Relaxed structures: NbP

In NbP, every P atom was replaced by N or As. Each began in the structure of NbP, and the atoms and the lattice relaxed within its symmetry.

NbP (I41md), relaxed in LDA (Quantum ESPRESSO):
{"group": "I4_1md", "cell": {"a": 3.303, "c": 11.231}, "sites": [["Nb", "4a", 0, 0, 0.4998], ["P", "4a", 0, 0, 0.9176]]}

NbN (I41md), relaxed in LDA (Quantum ESPRESSO):
{"group": "I4_1md", "cell": {"a": 2.87, "c": 10.188}, "sites": [["N", "4a", 0, 0, 0.9177], ["Nb", "4a", 0, 0, 0.4996]]}

NbAs (I41md), relaxed in LDA (Quantum ESPRESSO):
{"group": "I4_1md", "cell": {"a": 3.422, "c": 11.544}, "sites": [["As", "4a", 0, 0, 0.9179], ["Nb", "4a", 0, 0, 0.4994]]}

NbAs (I41md), held on the lattice of NbP, relaxed in LDA (Quantum ESPRESSO):
{"group": "I4_1md", "cell": {"a": 3.303, "c": 11.23}, "sites": [["As", "4a", 0, 0, 0.9179], ["Nb", "4a", 0, 0, 0.4995]]}
